Relaxed structures: Ta2N

In Ta2N, one N atom in 9 (site 2 of 2) was replaced by Cl or As. All runs used one cell of 27 atoms, in which the atoms and the lattice relaxed.

Ta2N (P-31m), relaxed in SG4 (VASP):
{"group": "P-31m", "cell": {"a": 5.267, "c": 4.916}, "sites": [["N", "1a", 0, 0, 0], ["N", "2d", "1/3", "2/3", 0.5], ["Ta", "6k", 0, 0.3329, 0.2473]]}

Ta2N (P-31m), relaxed in HISS (our DFT code):
{"group": "P-31m", "cell": {"a": 5.265, "c": 4.906}, "sites": [["N", "1a", 0, 0, 0], ["N", "2d", "1/3", "2/3", 0.5], ["Ta", "6k", 0, 0.3333, 0.2468]]}

Cl substituting for N (site 2 of 2) in Ta2N (P-31m), 1 in 9, relaxed in r2SCAN (our DFT code):
{"group": "R32", "cell": {"a": 9.27, "c": 14.939}, "sites": [["Cl", "3a", 0, 0, 0], ["N", "6c", 0, 0, 0.3312], ["N", "9d", 0, 0.3362, 0], ["N", "9e", 0, 0.6672, 0.5], ["Ta", "18f", 0.09, 0.5383, 0.7564], ["Ta", "18f", 0.1073, 0.8856, 0.415], ["Ta", "18f", 0.1095, 0.8875, 0.7514]]}

Cl substituting for N (site 2 of 2) in Ta2N (P-31m), 1 in 9, relaxed in PBEsol (our DFT code):
{"group": "R32", "cell": {"a": 9.222, "c": 14.86}, "sites": [["Cl", "3b", 0, 0, 0.5], ["N", "6c", 0, 0, 0.1686], ["N", "9d", 0, 0.6669, 0], ["N", "9e", 0, 0.3366, 0.5], ["Ta", "18f", 0.0912, 0.5396, 0.2559], ["Ta", "18f", 0.1075, 0.8859, 0.9152], ["Ta", "18f", 0.1098, 0.8875, 0.2511]]}

Cl substituting for N (site 2 of 2) in Ta2N (P-31m), 1 in 9, relaxed in SG4 (VASP):
{"group": "R32", "cell": {"a": 9.227, "c": 14.874}, "sites": [["Cl", "3a", 0, 0, 0], ["N", "6c", 0, 0, 0.3313], ["N", "9d", 0, 0.3364, 0], ["N", "9e", 0, 0.6671, 0.5], ["Ta", "18f", 0.0911, 0.5397, 0.756], ["Ta", "18f", 0.1076, 0.886, 0.4151], ["Ta", "18f", 0.1098, 0.8874, 0.7511]]}

Cl substituting for N (site 2 of 2) in Ta2N (P-31m), 1 in 9, relaxed in HSE06 (our DFT code):
{"group": "R32", "cell": {"a": 9.239, "c": 14.924}, "sites": [["Cl", "3b", 0, 0, 0.5], ["N", "6c", 0, 0, 0.1687], ["N", "9d", 0, 0.6673, 0], ["N", "9e", 0, 0.336, 0.5], ["Ta", "18f", 0.0904, 0.5385, 0.2561], ["Ta", "18f", 0.1074, 0.8857, 0.9149], ["Ta", "18f", 0.1095, 0.8874, 0.2513]]}

Cl substituting for N (site 2 of 2) in Ta2N (P-31m), 1 in 9, relaxed in HISS (our DFT code):
{"group": "R32", "cell": {"a": 9.217, "c": 14.882}, "sites": [["Cl", "3a", 0, 0, 0], ["N", "6c", 0, 0, 0.3312], ["N", "9d", 0, 0.3356, 0], ["N", "9e", 0, 0.6675, 0.5], ["Ta", "18f", 0.0904, 0.5382, 0.7564], ["Ta", "18f", 0.1072, 0.8855, 0.4147], ["Ta", "18f", 0.1092, 0.8873, 0.7514]]}

As substituting for N (site 2 of 2) in Ta2N (P-31m), 1 in 9, relaxed in r2SCAN (our DFT code):
{"group": "R32", "cell": {"a": 9.309, "c": 15.008}, "sites": [["As", "3a", 0, 0, 0], ["N", "6c", 0, 0, 0.3306], ["N", "9d", 0, 0.3394, 0], ["N", "9e", 0, 0.6678, 0.5], ["Ta", "18f", 0.0872, 0.5273, 0.7606], ["Ta", "18f", 0.1039, 0.8836, 0.4135], ["Ta", "18f", 0.1081, 0.8874, 0.7518]]}

As substituting for N (site 2 of 2) in Ta2N (P-31m), 1 in 9, relaxed in PBEsol (our DFT code):
{"group": "R32", "cell": {"a": 9.26, "c": 14.942}, "sites": [["As", "3a", 0, 0, 0], ["N", "6c", 0, 0, 0.3307], ["N", "9d", 0, 0.3392, 0], ["N", "9e", 0, 0.6679, 0.5], ["Ta", "18f", 0.0874, 0.5291, 0.7603], ["Ta", "18f", 0.1045, 0.8841, 0.4136], ["Ta", "18f", 0.1085, 0.8873, 0.7513]]}

As substituting for N (site 2 of 2) in Ta2N (P-31m), 1 in 9, relaxed in SG4 (VASP):
{"group": "R32", "cell": {"a": 9.267, "c": 14.951}, "sites": [["As", "3b", 0, 0, 0.5], ["N", "6c", 0, 0, 0.1693], ["N", "9d", 0, 0.668, 0], ["N", "9e", 0, 0.3391, 0.5], ["Ta", "18f", 0.0874, 0.5292, 0.2603], ["Ta", "18f", 0.1045, 0.8842, 0.9136], ["Ta", "18f", 0.1085, 0.8872, 0.2513]]}

As substituting for N (site 2 of 2) in Ta2N (P-31m), 1 in 9, relaxed in HSE06 (our DFT code):
{"group": "R32", "cell": {"a": 9.286, "c": 14.979}, "sites": [["As", "3a", 0, 0, 0], ["N", "6c", 0, 0, 0.3305], ["N", "9d", 0, 0.3394, 0], ["N", "9e", 0, 0.6682, 0.5], ["Ta", "18f", 0.0873, 0.5273, 0.7604], ["Ta", "18f", 0.1041, 0.8838, 0.4133], ["Ta", "18f", 0.1079, 0.8871, 0.7516]]}

As substituting for N (site 2 of 2) in Ta2N (P-31m), 1 in 9, relaxed in HISS (our DFT code):
{"group": "R32", "cell": {"a": 9.266, "c": 14.924}, "sites": [["As", "3a", 0, 0, 0], ["N", "6c", 0, 0, 0.3305], ["N", "9d", 0, 0.3392, 0], ["N", "9e", 0, 0.6682, 0.5], ["Ta", "18f", 0.0876, 0.5268, 0.7605], ["Ta", "18f", 0.1039, 0.8836, 0.4133], ["Ta", "18f", 0.1077, 0.887, 0.7517]]}
